Relaxed structures: MgNi3

Films of MgNi3 were cut with (0001) or (10-10) faces. Each has the bulk's composition, and bare surfaces. The in-plane lattice was held at the bulk's, and all atoms relaxed.

MgNi3 (P63/mmc), spin-polarized, relaxed in r2SCAN:
{"group": "P6_3/mmc", "cell": {"a": 5.153, "c": 4.127}, "sites": [["Mg", "2c", "1/3", "2/3", 0.25], ["Ni", "6h", 0.1592, 0.3183, 0.75]]}

The (0001) surface of MgNi3 (P63/mmc), 8.2 Å film, spin-polarized, relaxed in r2SCAN:
16
Lattice="5.1531 0 0 -2.5766 4.4627 0 0 0 19.1628" pbc="T T F"
Mg 0 2.975 6.259
Ni 1.267 0.732 6.58
Ni 3.886 0.732 6.58
Ni 2.577 3 6.58
Ni 0 1.441 8.523
Ni -1.329 3.742 8.523
Ni 1.329 3.742 8.523
Mg 2.577 1.488 8.613
Mg 0 2.975 10.55
Ni 1.248 0.721 10.64
Ni 3.905 0.721 10.64
Ni 2.577 3.022 10.64
Ni 0 1.463 12.583
Ni -1.31 3.731 12.583
Ni 1.31 3.731 12.583
Mg 2.577 1.488 12.904

The (10-10) surface of MgNi3 (P63/mmc), 8.9 Å film, spin-polarized, relaxed in r2SCAN:
16
Lattice="5.1531 0 0 0 4.1269 0 0 0 20.4192" pbc="T T F"
Mg 0 3.095 6.279
Ni 2.577 3.095 6.831
Ni 1.313 1.032 7.258
Ni 3.84 1.032 7.258
Ni 1.255 3.095 8.706
Ni 3.898 3.095 8.706
Ni 2.577 1.032 9.34
Mg 0 1.032 9.521
Mg 2.577 3.095 10.899
Ni 0 3.095 11.079
Ni 1.322 1.032 11.713
Ni 3.832 1.032 11.713
Ni 1.263 3.095 13.161
Ni 3.89 3.095 13.161
Ni 0 1.032 13.588
Mg 2.577 1.032 14.14

The (10-10) surface of MgNi3 (P63/mmc), 8.9 Å film, spin-polarized, relaxed in PBEsol:
16
Lattice="5.1381 0 0 0 4.1084 0 0 0 20.4192" pbc="T T F"
Mg 0 3.081 6.286
Ni 2.569 3.081 6.841
Ni 1.317 1.027 7.271
Ni 3.821 1.027 7.271
Ni 1.247 3.081 8.718
Ni 3.891 3.081 8.718
Ni 2.569 1.027 9.354
Mg 0 1.027 9.518
Mg 2.569 3.081 10.901
Ni 0 3.081 11.066
Ni 1.322 1.027 11.701
Ni 3.816 1.027 11.701
Ni 1.252 3.081 13.148
Ni 3.886 3.081 13.148
Ni 0 1.027 13.578
Mg 2.569 1.027 14.134
